Crystal record: Ta3W4Ti (Pmm2)

This crystal was built from Ta3W4Mo (Pmm2; itself made from W by substitution) by replacing Mo by Ti.

How was it computed?
Our DFT code relaxed the cell in r2SCAN, with our DFT code's soft PAW datasets, plane waves to 500 eV, Gaussian smearing of 0.1 eV. A copy was also relaxed with PBEsol (our DFT code).

Computing times, on virtual CPUs of a shared AMD EPYC server
Method | k-points | One run
r2SCAN (our DFT code) | 8×8×8 | 2.5 min on 1 CPU
PBEsol (our DFT code) | 8×8×8 | 1.8 min on 1 CPU
r2SCAN+rVV10 (VASP) | 8×8×8 | not given
HSE06 (our DFT code) | 7×7×7 | 83 s on 8 CPUs
HSEsol (our DFT code) | 7×7×7 | 76 s on 8 CPUs
PBEsol+DMFT (w2dynamics) | 8×8×8 | not given
One run is the wall time to compute the 8-atom cell from scratch, at fixed geometry with those k-points, plus any analysis of its bands, orbitals and charges, which differs between methods. DMFT's k-points and times are for primitive cells, which can have fewer atoms, and one run covers its bands and all the iterations of its loop.

The resistivity is only the part that phonons cause in a perfect, ordered crystal, by the Boltzmann equation with harmonic phonons and no thermal expansion. In tests, half of 74 compounds measured 1.1 to 2 times r2SCAN's value, or 1.2 to 2.1 times PBEsol's, in part from their defects. A quarter measured more, carbides often several times as much, and a few about a third less than was computed. Spin-orbit coupling is left out, and can matter with Ta or W: in tests with Ta, W, Re, Ir and Pt, leaving it out put the resistivity 4 to 36% low. With a mean free path under about 3 nm a real metal's resistivity begins to saturate. That is left out, and may be why PBEsol puts titanium's and vanadium's about 25% high. Vanadium's is 60% high in r2SCAN, which makes its coupling too strong. The mean over directions is the inverse of the mean conductivity, and is near a polycrystal's value.

What does the calculation predict?
Method | Formation energy (eV/atom) | Volume per atom (Å³) | Resistivity from phonons at 300 K (mean over directions), in μΩ cm | Bulk modulus (GPa)
r2SCAN | 0.080 | 16.96 | 90.8 | n/a
PBEsol | 0.073 | 16.67 | 81.7 | 243

It has no band gap in r2SCAN, and the states at the Fermi level are mainly W d and Ta d. It has none in HSE06 or HSEsol either. Dynamical mean-field theory (PBEsol+DMFT in w2dynamics; U = 3.7 eV and J = 0.57 eV on Ti d) describes the paramagnet at 600 K. Such results depend on U and J. The paramagnet is a Fermi liquid. It has a mass enhancement of 1.0 and no large unscreened d moment.

What is known of its stability?
At 0 K, r2SCAN finds no imaginary vibration in a supercell of 64 atoms. In r2SCAN it is unstable against its elements.

Where are the atoms?
The crystal is orthorhombic (Pmm2). Its primitive cell in JSON:
{"lattice_angstrom": [[5.129, 0.0, 0.0], [0.0, 5.1809, 0.0], [0.0, 0.0, 5.1061]], "species": ["Ti", "Ta", "Ta", "Ta", "W", "W", "W", "W"], "fractional": [[0.0, 0.5, 0.7499], [0.5, 0.2466, 0.0013], [0.5, 0.7534, 0.0013], [0.5, 0.5, 0.4996], [0.0, 0.5, 0.247], [0.7522, 0.0, 0.5002], [0.2478, 0.0, 0.5002], [0.0, 0.0, 0.0004]]}